Relaxed structures: Cr4N

Films of Cr4N with (010) faces were cut to different thicknesses. Each has the bulk's composition, and bare surfaces. The in-plane lattice was held at the bulk's, and all atoms relaxed.

The (010) surface of Cr4N (Fdd2), 4.6 Å film, spin-polarized, relaxed in PBEsol (our DFT code) (doubtful):
10
Lattice="4.9787 0 0 -2.2455 4.4436 0 0 0 16.8039" pbc="T T F"
Cr 4.07 1.486 6.461
N 4.953 0.007 7.159
Cr 1.721 0.913 7.333
Cr 1.039 3.393 7.344
Cr 3.515 2.882 7.846
Cr 4.637 0.66 8.958
Cr 2.162 1.171 9.459
Cr 0.598 3.134 9.471
N 3.83 2.229 9.645
Cr 2.947 3.708 10.343

The (010) surface of Cr4N (Fdd2), 6.9 Å film, relaxed in PBEsol (our DFT code):
15
Lattice="4.9787 0 0 -2.2455 4.4436 0 0 0 19.1093" pbc="T T F"
Cr 0.981 4.08 6.696
Cr 0.428 1.81 6.88
N 2.745 4.327 7.102
Cr 2.876 2.594 7.886
Cr 1.599 0.305 8.092
Cr 4.048 0.37 8.822
Cr 0.433 2.63 8.804
N 3.762 2.069 9.555
Cr 2.117 1.558 10.287
Cr -1.46 3.794 10.306
Cr 0.918 3.787 11.017
Cr -0.348 1.515 11.224
N 1.257 2.179 12.007
Cr 2.789 3.42 12.229
Cr 1.832 0.494 12.414

The (010) surface of Cr4N (Fdd2), 6.9 Å film, relaxed in r2SCAN (VASP):
15
Lattice="4.9989 -0.0291 0 -2.2806 4.4484 0 0 0 19.1093" pbc="T T F"
Cr 0.954 4.071 6.67
Cr 0.395 1.849 6.892
N 2.739 4.308 7.066
Cr 2.872 2.555 7.86
Cr 1.609 0.289 8.047
Cr 4.053 0.325 8.809
Cr 0.427 2.633 8.805
N 3.758 2.032 9.555
Cr 2.102 1.525 10.3
Cr -1.482 3.807 10.304
Cr 0.891 3.776 11.062
Cr -0.374 1.506 11.249
N 1.251 2.178 12.043
Cr 2.831 3.396 12.217
Cr 1.844 0.478 12.439

The (010) surface of Cr4N (Fdd2), 9.2 Å film, relaxed in PBEsol (our DFT code):
20
Lattice="4.9787 0 0 -2.2455 4.4436 0 0 0 21.4146" pbc="T T F"
Cr 0.964 4.141 6.703
Cr 0.444 1.887 6.911
N 2.733 4.378 7.097
Cr 2.807 2.628 7.897
Cr 1.567 0.341 8.108
Cr 4.051 0.431 8.802
Cr 0.409 2.73 8.857
N 3.714 2.138 9.526
Cr 2.106 1.525 10.276
Cr -1.527 3.829 10.319
Cr -0.383 1.525 11.138
Cr 0.962 3.829 11.096
N 1.225 2.138 11.889
Cr 1.561 0.431 12.612
Cr 2.899 2.73 12.557
Cr 4.056 0.341 13.307
Cr 0.318 2.628 13.518
N 0.243 4.378 14.318
Cr 2.934 1.887 14.503
Cr -1.525 4.141 14.711
